Relaxed structures: Si3C5

Sheets with different numbers of (100) layers were taken from layered Si3C5, stacked as in the bulk. Indices refer to the conventional cell of the ordered crystal (Cm). Each sheet stands free in vacuum, and its atoms and in-plane lattice relaxed.

A sheet of Si3C5 (Cm), 1 layer, relaxed in rev-vdW-DF2 (VASP):
8
Lattice="5.1962 0 0 0 3.014 0 0 0 16.2156" pbc="T T F"
C 0.66 1.507 6.502
C 2.042 1.507 6.632
Si 4.829 0 6.895
C 2.823 0 6.952
Si 2.44 0 8.962
Si 0.23 0 9.213
C 3.196 1.507 9.611
C 4.565 1.507 9.703

A sheet of Si3C5 (Cm), 2 layers, relaxed in rev-vdW-DF2 (VASP):
16
Lattice="5.2005 0 0 0 3.0142 0 0 0 22.1166" pbc="T T F"
C 0.664 1.507 6.493
C 2.045 1.507 6.619
C 2.828 0 6.941
Si 4.837 0 6.892
Si 2.445 0 8.942
Si 0.236 0 9.21
C 3.208 1.507 9.583
C 4.575 1.507 9.71
C 1.041 0 12.41
C 2.425 0 12.551
Si 0.002 1.507 12.784
C 3.199 1.507 12.881
Si 2.815 1.507 14.882
Si 0.602 1.507 15.112
C 3.575 0 15.528
C 4.944 0 15.61
